Relaxed structures: YSn3

Films of YSn3 with (111) faces were cut to different thicknesses. Each has the bulk's composition, and bare surfaces. The in-plane lattice was held at the bulk's, and all atoms relaxed.

YSn3 (Pm-3m), relaxed in optB86b-vdW (VASP):
{"group": "Pm-3m", "cell": {"a": 4.685}, "sites": [["Sn", "3c", 0, 0.5, 0.5], ["Y", "1a", 0, 0, 0]]}

The (111) surface of YSn3 (Pm-3m), 8.0 Å film, relaxed in LDA (Quantum ESPRESSO):
12
Lattice="6.5048 0 0 -3.2524 5.6334 0 0 0 18.3148" pbc="T T F"
Sn 0 1.899 6.425
Sn -1.608 4.684 6.425
Sn 1.608 4.684 6.425
Y 3.252 1.878 6.726
Sn 1.626 0.939 9.157
Sn 4.879 0.939 9.157
Y 0 3.756 9.157
Sn 3.252 3.756 9.157
Y 0 0 11.589
Sn -1.608 2.827 11.89
Sn 1.608 2.827 11.89
Sn 0 5.612 11.89

The (111) surface of YSn3 (Pm-3m), 13.3 Å film, relaxed in LDA (Quantum ESPRESSO):
20
Lattice="6.5048 0 0 -3.2524 5.6334 0 0 0 23.6297" pbc="T T F"
Sn 0 1.943 6.436
Sn -1.569 4.662 6.436
Sn 1.569 4.662 6.436
Y 3.252 1.878 6.752
Sn 1.579 0.912 9.134
Sn 4.926 0.912 9.134
Sn 3.252 3.81 9.134
Y 0 3.756 9.309
Y 0 0 11.815
Sn 3.252 0 11.815
Sn -1.626 2.817 11.815
Sn 1.626 2.817 11.815
Y 3.252 1.878 14.321
Sn 0 1.823 14.496
Sn -1.674 4.722 14.496
Sn 1.674 4.722 14.496
Y 0 3.756 16.878
Sn 1.683 0.972 17.194
Sn 4.822 0.972 17.194
Sn 3.252 3.69 17.194

The (111) surface of YSn3 (Pm-3m), 13.3 Å film, relaxed in optB86b-vdW (VASP):
20
Lattice="6.6254 0 0 -3.3127 5.7378 0 0 0 23.6297" pbc="T T F"
Sn 0 1.989 6.334
Sn -1.59 4.743 6.334
Sn 1.59 4.743 6.334
Y 3.313 1.913 6.67
Sn 1.608 0.929 9.088
Sn 5.017 0.929 9.088
Sn 3.313 3.881 9.088
Y 0 3.825 9.268
Y 0 0 11.815
Sn 3.313 0 11.815
Sn -1.656 2.869 11.815
Sn 1.656 2.869 11.815
Y 3.313 1.913 14.362
Sn 0 1.857 14.542
Sn -1.704 4.809 14.542
Sn 1.704 4.809 14.542
Y 0 3.825 16.959
Sn 1.722 0.994 17.296
Sn 4.903 0.994 17.296
Sn 3.313 3.749 17.296
